VFeIr2 (Pmmm)

This crystal was derived from CrFeIr2 (Pmmm) by replacing Cr by V.

How was it computed?
We optimised the atoms and lattice with plane-wave r2SCAN in our DFT code, keeping the symmetry. We then ran PBEsol+SOC (VASP) on the result. For comparison we relaxed it with PBEsol (our DFT code).

Computing times, on virtual CPUs of a shared AMD EPYC server
Method | k-points | One run
r2SCAN (our DFT code) | 15×11×7 | 88 s on 1 CPU
PBEsol (our DFT code) | 15×11×7 | 58 s on 1 CPU
PBEsol+SOC (VASP) | 15×11×7 | not given
rSCAN (VASP) | 15×11×7 | not given
TM (VASP) | 15×11×7 | not given
PBEsol+DMFT (w2dynamics) | 18×14×8 | not given
One run is the wall time to compute the 4-atom cell from scratch, at fixed geometry with those k-points, plus any analysis of its bands, orbitals and charges, which differs between methods. DMFT's k-points and times are for primitive cells, which can have fewer atoms, and one run covers its bands and all the iterations of its loop.

r2SCAN tends to overstate a metal's moments. The density of states is a broadened average over interpolated bands, and can be 20% or more from the value at the Fermi level itself. Bulk VFeIr2 was computed with parallel spins. At its relaxed geometry under PBEsol, the lower of two antiparallel starts ends within 15 meV per magnetic atom, so the true order is left open. That test may not hold for r2SCAN, which finds much larger moments.

Where are the atoms?
data_VFeIr2
_symmetry_space_group_name_H-M 'Pmmm'
_symmetry_Int_Tables_number 47
_cell_length_a 2.784
_cell_length_b 3.542
_cell_length_c 5.493
_cell_angle_alpha 90
_cell_angle_beta 90
_cell_angle_gamma 90
loop_
_atom_site_label
_atom_site_fract_x
_atom_site_fract_y
_atom_site_fract_z
V1 0 0 0
Fe1 0 0 0.5
Ir1 0.5 0.5 0.2512

What does the calculation predict?
Property | Method and value
Formation energy (eV/atom) | PBEsol gives −0.314
Spin moment per atom (μB) | PBEsol gives 0.52, PBEsol+SOC gives 0.62
Volume per atom (Å³) | PBEsol gives 13.00
Bulk modulus (GPa) | PBEsol gives 268
Density of states at E_F (states/eV per atom) | PBEsol gives 1.05, PBEsol+SOC gives 1.06

The hybrid HISS in our DFT code has no result, as it relaxes the parent to another structure. The hybrid HSE06 in our DFT code has no result, as it relaxes the parent to another structure. Dynamical mean-field theory (PBEsol+DMFT in w2dynamics; U = 6.6 eV and J = 0.82 eV on Fe d; U = 4.9 eV and J = 0.64 eV on V d) describes the paramagnet at 600 K. Such results depend on U and J. The paramagnet is a bad metal, in which d electrons of Fe scatter too strongly to form quasiparticles, so it has no mass enhancement. It has unscreened d moments of up to 2.0 μB.

What is known of its stability?
At 0 K, PBEsol finds no imaginary vibration at the zone centre, though the machine-learned potential SevenNet-0 finds it unstable, with imaginary vibration in a supercell of 64 atoms (down to 86i cm⁻¹).